Relaxed structures: GeSi5

In GeSi5, one Ge atom in 4 was replaced by N, Al or As. All runs used one cell of 24 atoms, in which the atoms and the lattice relaxed.

GeSi5 (P2/m), relaxed in LDA (GPAW):
{"group": "P2/m", "cell": {"a": 6.665, "b": 3.849, "c": 9.417, "beta": 90.0}, "sites": [["Ge", "2m", 0.5, 0, 0.1288], ["Si", "2m", 0.1617, 0, 0.7909], ["Si", "2m", 0.1654, 0, 0.5427], ["Si", "2n", 0.0001, 0.5, 0.8752], ["Si", "2n", 0.3284, 0.5, 0.2125], ["Si", "2n", 0.332, 0.5, 0.4611]]}

N substituting for Ge in GeSi5 (P2/m), 1 in 4, relaxed in PBEsol (Quantum ESPRESSO):
24
Lattice="-6.5963 3.7988 -0.0124 6.5963 3.7988 0.0124 -0.0176 -3.7988 -9.2615" pbc="T T T"
Si 0.008 -1.886 -8.082
Si 0.008 1.886 -8.082
N -3.337 0 -8.033
Ge 3.262 0 -8.039
Si -1.35 0 -7.409
Si -4.298 1.64 -7.438
Si 2.298 2.159 -7.426
Si -1.083 3.799 -7.36
Si -4.382 1.842 -5.098
Si 2.215 1.956 -5.086
Si -1.167 0 -5.026
Si -1.102 3.799 -5.041
Si 1.115 0 -4.391
Si -2.224 1.936 -4.212
Si 4.372 1.862 -4.199
Si 1.079 3.799 -4.232
Si 1.112 0 -1.966
Si -2.189 1.938 -1.866
Si 4.407 1.861 -1.854
Si 1.061 3.799 -1.924
Si 0.007 1.883 -1.151
Ge 3.291 3.799 -1.175
Si 0.007 5.715 -1.151
Ge -3.323 3.799 -0.896

Al substituting for Ge in GeSi5 (P2/m), 1 in 4, relaxed in PBEsol (Quantum ESPRESSO) (doubtful):
24
Lattice="-6.7071 3.8579 0.0156 6.7071 3.8579 -0.0156 0.0221 -3.8579 -9.518" pbc="T T T"
Si 0.022 -1.922 -8.33
Al -3.322 0 -8.318
Ge 3.36 0 -8.3
Si 0.022 1.922 -8.33
Si -1.043 0 -7.518
Si -4.502 1.931 -7.454
Si 2.205 1.927 -7.469
Si -1.069 3.858 -7.525
Si -1.086 0 -5.185
Si -1.101 3.858 -5.169
Si -4.48 1.942 -5.109
Si 2.227 1.916 -5.125
Si -2.214 1.918 -4.396
Si 4.494 1.94 -4.411
Si 1.105 0 -4.32
Si 1.116 3.858 -4.348
Si 4.511 1.926 -2.058
Si 1.099 0 -1.986
Si -2.197 1.932 -2.042
Si 1.088 3.858 -1.992
Si 0.003 1.926 -1.181
Ge -3.337 3.858 -1.235
Ge 3.36 3.858 -1.234
Si 0.003 5.79 -1.181

As substituting for Ge in GeSi5 (P2/m), 1 in 4, relaxed in PBEsol (Quantum ESPRESSO):
24
Lattice="-6.6906 3.8639 -0.0044 6.6906 3.8639 0.0044 -0.0062 -3.8639 -9.4514" pbc="T T T"
Si -0.012 -1.948 -8.286
Si -0.012 1.948 -8.286
As -3.349 0 -8.232
Ge 3.36 0 -8.245
Si -1.036 0 -7.457
Si -1.082 3.864 -7.465
Si 2.167 1.894 -7.421
Si -4.524 1.97 -7.426
Si -1.119 0 -5.112
Si -4.469 1.924 -5.083
Si 2.221 1.94 -5.078
Si -1.11 3.864 -5.124
Si -2.227 1.939 -4.354
Si 1.108 0 -4.338
Si 4.464 1.925 -4.349
Si 1.099 3.864 -4.322
Si 1.064 0 -1.981
Si -2.19 1.919 -2.005
Si 4.501 1.945 -2
Si 1.078 3.864 -1.979
Ge -3.347 3.864 -1.277
Si 0.001 1.935 -1.185
Ge 3.338 3.864 -1.227
Si 0.001 5.793 -1.185

As substituting for Ge in GeSi5 (P2/m), 1 in 4, relaxed in LDA (GPAW):
24
Lattice="-6.6601 3.8453 -0.0063 6.6601 3.8453 0.0063 -0.0089 -3.8453 -9.4014" pbc="T T T"
Si -0.015 -1.939 -8.243
As -3.335 0 -8.189
Ge 3.342 0 -8.201
Si -0.015 1.939 -8.243
Si -1.035 0 -7.419
Si 2.156 1.888 -7.384
Si -4.505 1.957 -7.39
Si -1.079 3.845 -7.426
Si -1.115 0 -5.084
Si -4.449 1.914 -5.058
Si 2.211 1.932 -5.052
Si -1.106 3.845 -5.096
Si 1.103 0 -4.317
Si -2.218 1.93 -4.331
Si 4.442 1.915 -4.325
Si 1.093 3.845 -4.299
Si 1.059 0 -1.971
Si -2.18 1.91 -1.993
Si 4.48 1.935 -1.987
Si 1.072 3.845 -1.969
Ge -3.334 3.845 -1.266
Si 0 1.925 -1.179
Ge 3.321 3.845 -1.217
Si 0 5.765 -1.179
